Relaxed structures: Mo3Sb7

A uniaxial stress strained Mo3Sb7 along [111]. Positive strain is tensile. The atoms and the rest of the lattice relaxed, so that the only stress is the imposed one.

Mo3Sb7 (Im-3m), +0.5% uniaxial strain along [111], relaxed in r2SCAN (VASP):
{"group": "R-3m", "cell": {"a": 13.587, "c": 8.373}, "sites": [["Mo", "18h", 0.1054, 0.5527, 0.8945], ["Sb", "6c", 0, 0, 0.3218], ["Sb", "18g", 0, 0.2498, 0.5], ["Sb", "18h", 0.1072, 0.2144, 0.8934]]}

Mo3Sb7 (Im-3m), +0.5% uniaxial strain along [111], relaxed in PBEsol (VASP):
{"group": "R-3m", "cell": {"a": 13.474, "c": 8.303}, "sites": [["Mo", "18h", 0.1051, 0.5525, 0.8949], ["Sb", "6c", 0, 0, 0.3228], ["Sb", "18g", 0, 0.2498, 0.5], ["Sb", "18h", 0.1075, 0.215, 0.8932]]}

Mo3Sb7 (Im-3m), +1% uniaxial strain along [111], relaxed in r2SCAN (VASP):
{"group": "R-3m", "cell": {"a": 13.571, "c": 8.415}, "sites": [["Mo", "18h", 0.1053, 0.5527, 0.8944], ["Sb", "6c", 0, 0, 0.322], ["Sb", "18g", 0, 0.2496, 0.5], ["Sb", "18h", 0.1072, 0.2144, 0.894]]}

Mo3Sb7 (Im-3m), +1% uniaxial strain along [111], relaxed in PBEsol (VASP):
{"group": "R-3m", "cell": {"a": 13.457, "c": 8.345}, "sites": [["Mo", "18h", 0.105, 0.5525, 0.8948], ["Sb", "6c", 0, 0, 0.3231], ["Sb", "18g", 0, 0.2496, 0.5], ["Sb", "18h", 0.1075, 0.2151, 0.8938]]}

Mo3Sb7 (Im-3m), +1.5% uniaxial strain along [111], relaxed in r2SCAN (VASP):
{"group": "R-3m", "cell": {"a": 13.555, "c": 8.457}, "sites": [["Mo", "18h", 0.1053, 0.5526, 0.8943], ["Sb", "6c", 0, 0, 0.3222], ["Sb", "18g", 0, 0.2494, 0.5], ["Sb", "18h", 0.1072, 0.2145, 0.8946]]}

Mo3Sb7 (Im-3m), +1.5% uniaxial strain along [111], relaxed in PBEsol (VASP):
{"group": "R-3m", "cell": {"a": 13.441, "c": 8.386}, "sites": [["Mo", "18h", 0.105, 0.5525, 0.8947], ["Sb", "6c", 0, 0, 0.3235], ["Sb", "18g", 0, 0.2494, 0.5], ["Sb", "18h", 0.1075, 0.2151, 0.8944]]}

Mo3Sb7 (Im-3m), +1.5% uniaxial strain along [111], other dimensions held, relaxed in r2SCAN (VASP):
{"group": "R-3m", "cell": {"a": 13.605, "c": 8.457}, "sites": [["Mo", "18h", 0.1053, 0.5527, 0.8943], ["Sb", "6c", 0, 0, 0.3217], ["Sb", "18g", 0, 0.2496, 0.5], ["Sb", "18h", 0.1071, 0.2142, 0.8943]]}

Mo3Sb7 (Im-3m), +1.5% uniaxial strain along [111], other dimensions held, relaxed in PBEsol (VASP):
{"group": "R-3m", "cell": {"a": 13.492, "c": 8.386}, "sites": [["Mo", "18h", 0.105, 0.5525, 0.8947], ["Sb", "6c", 0, 0, 0.323], ["Sb", "18g", 0, 0.2495, 0.5], ["Sb", "18h", 0.1074, 0.2149, 0.8941]]}
